Relaxed structures: CaMo6S8

In CaMo6S8, one S atom in 16 (next to 1 Ca and 3 Mo) was replaced by P or Te. All runs used one cell of 30 atoms, in which the atoms and the lattice relaxed.

CaMo6S8 (R-3), relaxed in r2SCAN:
{"group": "R-3", "cell": {"a": 9.245, "c": 11.373}, "sites": [["Ca", "3a", 0, 0, 0], ["Mo", "18f", 0.0157, 0.1727, 0.4024], ["S", "6c", 0, 0, 0.2396], ["S", "18f", 0.0069, 0.3778, 0.2511]]}

CaMo6S8 (R-3), relaxed in r2SCAN+D3(BJ):
{"group": "R-3", "cell": {"a": 9.136, "c": 11.336}, "sites": [["Ca", "3a", 0, 0, 0], ["Mo", "18f", 0.0163, 0.1747, 0.4016], ["S", "6c", 0, 0, 0.2389], ["S", "18f", 0.0036, 0.3756, 0.25]]}

CaMo6S8 (R-3), relaxed in HSE06:
{"group": "R-3", "cell": {"a": 9.209, "c": 11.334}, "sites": [["Ca", "3a", 0, 0, 0], ["Mo", "18f", 0.0167, 0.1723, 0.4033], ["S", "6c", 0, 0, 0.2406], ["S", "18f", 0.007, 0.3793, 0.2511]]}

P substituting for S (next to 1 Ca and 3 Mo) in CaMo6S8 (R-3), 1 in 16, relaxed in r2SCAN:
{"group": "R3", "cell": {"a": 9.222, "c": 22.919}, "sites": [["Ca", "3a", 0, 0, 0.5006], ["Ca", "3a", 0, 0, 0.9978], ["Mo", "9b", 0.0144, 0.1719, 0.7982], ["Mo", "9b", 0.0157, 0.172, 0.2991], ["Mo", "9b", 0.1724, 0.1583, 0.7015], ["Mo", "9b", 0.173, 0.1567, 0.2011], ["P", "3a", 0, 0, 0.1193], ["S", "3a", 0, 0, 0.3802], ["S", "3a", 0, 0, 0.6204], ["S", "3a", 0, 0, 0.8789], ["S", "9b", 0.0063, 0.3767, 0.3748], ["S", "9b", 0.0065, 0.3764, 0.8759], ["S", "9b", 0.0392, 0.6991, 0.4576], ["S", "9b", 0.0431, 0.7036, 0.9594]]}

P substituting for S (next to 1 Ca and 3 Mo) in CaMo6S8 (R-3), 1 in 16, relaxed in PBEsol:
{"group": "R3", "cell": {"a": 9.022, "c": 22.723}, "sites": [["Ca", "3a", 0, 0, 0.5005], ["Ca", "3a", 0, 0, 0.998], ["Mo", "9b", 0.0156, 0.1776, 0.8002], ["Mo", "9b", 0.0169, 0.1782, 0.301], ["Mo", "9b", 0.171, 0.6827, 0.3662], ["Mo", "9b", 0.1718, 0.6843, 0.8661], ["P", "3a", 0, 0, 0.1182], ["S", "3a", 0, 0, 0.3813], ["S", "3a", 0, 0, 0.6194], ["S", "3a", 0, 0, 0.88], ["S", "9b", 0.0044, 0.3742, 0.8767], ["S", "9b", 0.0048, 0.3748, 0.3762], ["S", "9b", 0.0372, 0.6984, 0.4565], ["S", "9b", 0.0412, 0.7027, 0.958]]}

P substituting for S (next to 1 Ca and 3 Mo) in CaMo6S8 (R-3), 1 in 16, relaxed in r2SCAN+D3(BJ):
{"group": "R3", "cell": {"a": 9.111, "c": 22.843}, "sites": [["Ca", "3a", 0, 0, 0.0021], ["Ca", "3a", 0, 0, 0.4995], ["Mo", "9b", 0.0148, 0.8404, 0.2989], ["Mo", "9b", 0.0168, 0.8418, 0.7993], ["Mo", "9b", 0.1739, 0.0149, 0.2013], ["Mo", "9b", 0.1742, 0.0163, 0.7005], ["P", "3a", 0, 0, 0.8811], ["S", "3a", 0, 0, 0.1206], ["S", "3a", 0, 0, 0.3799], ["S", "3a", 0, 0, 0.6194], ["S", "9b", 0.0028, 0.6285, 0.3746], ["S", "9b", 0.0033, 0.6331, 0.8763], ["S", "9b", 0.0409, 0.3364, 0.457], ["S", "9b", 0.0413, 0.3361, 0.9579]]}

P substituting for S (next to 1 Ca and 3 Mo) in CaMo6S8 (R-3), 1 in 16, relaxed in HSE06:
{"group": "R3", "cell": {"a": 9.184, "c": 22.866}, "sites": [["Ca", "3a", 0, 0, 0.0027], ["Ca", "3a", 0, 0, 0.4992], ["Mo", "9b", 0.0143, 0.8426, 0.298], ["Mo", "9b", 0.0173, 0.8447, 0.7984], ["Mo", "9b", 0.171, 0.0147, 0.2024], ["Mo", "9b", 0.1712, 0.0165, 0.7012], ["P", "3a", 0, 0, 0.8806], ["S", "3a", 0, 0, 0.1217], ["S", "3a", 0, 0, 0.379], ["S", "3a", 0, 0, 0.6204], ["S", "9b", 0.0065, 0.6287, 0.374], ["S", "9b", 0.0067, 0.6344, 0.8759], ["S", "9b", 0.0443, 0.3395, 0.9587], ["S", "9b", 0.0445, 0.3403, 0.4569]]}

Te substituting for S (next to 1 Ca and 3 Mo) in CaMo6S8 (R-3), 1 in 16, relaxed in r2SCAN:
30
Lattice="-4.6489 8.1842 0.0578 5.0643 8.423 -0.1227 0.0187 -5.5031 -7.3624" pbc="T T T"
Mo -0.691 -1.262 -6.593
Mo 1.654 -0.027 -6.583
Mo -0.553 1.415 -6.579
S -2.661 0.227 -6.456
S 1.67 2.476 -6.438
S -3.221 5.677 -6.428
S 0.373 5.689 -6.237
Te 0.444 11.013 -5.195
S 3.691 6.07 -4.663
S -1.047 2.633 -4.494
S -1.59 7.995 -4.488
Mo 0.866 -1.33 -4.397
Mo -1.3 0.12 -4.378
Mo 1.052 1.358 -4.392
Ca -0.551 5.322 -3.731
Mo -0.508 9.787 -2.966
Mo 1.933 11.018 -2.959
S 2.158 3.112 -2.853
Mo -0.314 12.433 -2.921
S 1.67 8.539 -2.846
S -3.063 5.038 -2.646
S 0.406 0.086 -2.53
S 0.084 5.547 -1.096
S -1.299 8.768 -0.911
S 3.222 10.93 -0.883
Mo 0.988 9.8 -0.773
S -0.93 13.629 -0.821
Ca 3.756 8.157 -0.724
Mo -1.217 11.169 -0.713
Mo 1.201 12.413 -0.733

Te substituting for S (next to 1 Ca and 3 Mo) in CaMo6S8 (R-3), 1 in 16, relaxed in PBEsol:
30
Lattice="-4.5507 8.0136 0.0722 4.8376 8.1793 -0.1159 0.0622 -5.3764 -7.3597" pbc="T T T"
Mo -0.702 -1.244 -6.606
Mo 1.695 -0.05 -6.643
Mo -0.559 1.423 -6.606
S -2.644 0.253 -6.353
S 1.684 2.383 -6.408
S -3.165 5.529 -6.404
S 0.332 5.488 -6.223
Te 0.332 10.8 -5.161
S 3.409 5.904 -4.664
S -1.049 2.568 -4.513
S -1.539 7.797 -4.539
Mo 0.866 -1.371 -4.388
Mo 1.053 1.319 -4.384
Mo -1.341 0.124 -4.307
Ca -0.446 5.17 -3.699
Mo -0.601 9.524 -2.959
Mo 1.854 10.72 -2.961
Mo -0.402 12.204 -2.959
S 2.019 3.048 -2.841
S 1.524 8.284 -2.777
S -2.951 4.959 -2.613
S 0.391 0.04 -2.55
S 0.069 5.437 -1.09
S -1.38 8.517 -0.906
S 3.064 10.634 -0.887
S -0.989 13.307 -0.867
Ca 3.665 7.945 -0.68
Mo 0.894 9.473 -0.706
Mo -1.321 10.907 -0.68
Mo 1.116 12.126 -0.687

Te substituting for S (next to 1 Ca and 3 Mo) in CaMo6S8 (R-3), 1 in 16, relaxed in r2SCAN+D3(BJ):
30
Lattice="-4.5494 8.0876 0.0843 4.9679 8.33 -0.1056 0.0219 -5.4598 -7.3855" pbc="T T T"
Mo -0.696 -1.268 -6.606
Mo 1.65 -0.046 -6.598
Mo -0.554 1.401 -6.591
S -2.664 0.235 -6.442
S 1.678 2.439 -6.434
S -3.151 5.56 -6.401
S 0.377 5.599 -6.241
Te 0.434 10.9 -5.161
S 3.562 5.985 -4.664
S -1.04 2.61 -4.516
S -1.505 7.866 -4.484
Mo 0.858 -1.353 -4.406
Mo -1.304 0.108 -4.376
Mo 1.05 1.334 -4.399
Ca -0.385 5.215 -3.695
S 2.057 3.118 -2.85
Mo -0.515 9.665 -2.944
Mo 1.924 10.881 -2.939
Mo -0.309 12.312 -2.902
S 1.634 8.401 -2.806
S -2.943 4.981 -2.628
S 0.412 0.061 -2.546
S 0.08 5.501 -1.072
S -1.319 8.651 -0.898
S 3.204 10.79 -0.867
S -0.916 13.489 -0.81
Ca 3.756 8.072 -0.675
Mo 0.976 9.664 -0.744
Mo -1.221 11.042 -0.686
Mo 1.202 12.28 -0.706

Te substituting for S (next to 1 Ca and 3 Mo) in CaMo6S8 (R-3), 1 in 16, relaxed in HSE06:
30
Lattice="-4.6503 8.1708 0.0413 5.0651 8.4091 -0.1222 0.0064 -5.4865 -7.3244" pbc="T T T"
Mo -0.704 -1.241 -6.557
S 1.406 -2.484 -6.454
Mo 1.622 -0.021 -6.54
S -2.647 0.229 -6.454
Mo -0.554 1.421 -6.539
S 1.644 2.474 -6.42
S 0.347 5.691 -6.226
Te 0.457 10.975 -5.167
S 3.734 6.057 -4.647
S -1.035 2.634 -4.476
S -1.618 7.992 -4.477
Mo 0.851 -1.314 -4.37
Mo -1.294 0.132 -4.368
Mo 1.032 1.356 -4.383
Ca -0.6 5.337 -3.721
Mo -0.503 9.778 -2.959
S 1.671 8.545 -2.86
Mo 1.925 11.001 -2.945
Mo -0.311 12.392 -2.908
S 2.175 3.074 -2.83
S -3.09 5.021 -2.647
S 0.407 0.098 -2.527
S 0.065 5.541 -1.083
S -1.289 8.772 -0.919
S 3.206 10.923 -0.886
Mo 0.988 9.795 -0.794
Mo 1.188 12.381 -0.75
S -0.928 13.595 -0.825
Ca 3.751 8.143 -0.72
Mo -1.207 11.153 -0.718
